Relaxed structures: GeSi3O8

In GeSi3O8, every Ge atom was replaced by Ti or Sn. Each began in the structure of GeSi3O8, and the atoms and the lattice relaxed within its symmetry.

GeSi3O8 (Cmmm), relaxed in LDA (ABINIT):
{"group": "Cmmm", "cell": {"a": 5.919, "b": 5.963, "c": 5.421}, "sites": [["Ge", "2a", 0, 0, 0], ["O", "4i", 0, 0.3141, 0], ["O", "4j", 0, 0.3056, 0.5], ["O", "8o", 0.1987, 0, 0.2617], ["Si", "2d", 0, 0, 0.5], ["Si", "4l", 0, 0.5, 0.2542]]}

GeSi3O8 (Cmmm), relaxed in r2SCAN-L (VASP):
{"group": "Cmmm", "cell": {"a": 5.982, "b": 6.03, "c": 5.469}, "sites": [["Ge", "2a", 0, 0, 0], ["O", "4i", 0, 0.3147, 0], ["O", "4j", 0, 0.3062, 0.5], ["O", "8o", 0.1983, 0, 0.2619], ["Si", "2d", 0, 0, 0.5], ["Si", "4l", 0, 0.5, 0.2543]]}

TiSi3O8 (Cmmm), relaxed in LDA (ABINIT):
{"group": "Cmmm", "cell": {"a": 5.958, "b": 6.054, "c": 5.466}, "sites": [["O", "4i", 0, 0.3179, 0], ["O", "4j", 0, 0.3048, 0.5], ["O", "8o", 0.2013, 0, 0.2676], ["Si", "2d", 0, 0, 0.5], ["Si", "4l", 0, 0.5, 0.2555], ["Ti", "2a", 0, 0, 0]]}

TiSi3O8 (Cmmm), relaxed in r2SCAN-L (VASP):
{"group": "Cmmm", "cell": {"a": 6.019, "b": 6.123, "c": 5.522}, "sites": [["O", "4i", 0, 0.3186, 0], ["O", "4j", 0, 0.3055, 0.5], ["O", "8o", 0.2009, 0, 0.2679], ["Si", "2d", 0, 0, 0.5], ["Si", "4l", 0, 0.5, 0.2558], ["Ti", "2a", 0, 0, 0]]}

SnSi3O8 (Cmmm), relaxed in LDA (ABINIT):
{"group": "Cmmm", "cell": {"a": 5.971, "b": 6.154, "c": 5.624}, "sites": [["O", "4i", 0, 0.3255, 0], ["O", "4j", 0, 0.3051, 0.5], ["O", "8o", 0.2049, 0, 0.278], ["Si", "2d", 0, 0, 0.5], ["Si", "4l", 0, 0.5, 0.2614], ["Sn", "2a", 0, 0, 0]]}

SnSi3O8 (Cmmm), relaxed in r2SCAN-L (VASP):
{"group": "Cmmm", "cell": {"a": 6.029, "b": 6.222, "c": 5.672}, "sites": [["O", "4i", 0, 0.3255, 0], ["O", "4j", 0, 0.3058, 0.5], ["O", "8o", 0.2043, 0, 0.2777], ["Si", "2d", 0, 0, 0.5], ["Si", "4l", 0, 0.5, 0.2615], ["Sn", "2a", 0, 0, 0]]}

SnSi3O8 (Cmmm), held on the lattice of GeSi3O8, relaxed in LDA (ABINIT):
{"group": "Cmmm", "cell": {"a": 5.919, "b": 5.964, "c": 5.421}, "sites": [["O", "4i", 0, 0.3247, 0], ["O", "4j", 0, 0.3019, 0.5], ["O", "8o", 0.2076, 0, 0.278], ["Si", "2d", 0, 0, 0.5], ["Si", "4l", 0, 0.5, 0.2604], ["Sn", "2a", 0, 0, 0]]}

SnSi3O8 (Cmmm), held on the lattice of GeSi3O8, relaxed in r2SCAN-L (VASP):
{"group": "Cmmm", "cell": {"a": 5.982, "b": 6.03, "c": 5.469}, "sites": [["O", "4i", 0, 0.3246, 0], ["O", "4j", 0, 0.3025, 0.5], ["O", "8o", 0.207, 0, 0.2775], ["Si", "2d", 0, 0, 0.5], ["Si", "4l", 0, 0.5, 0.2603], ["Sn", "2a", 0, 0, 0]]}
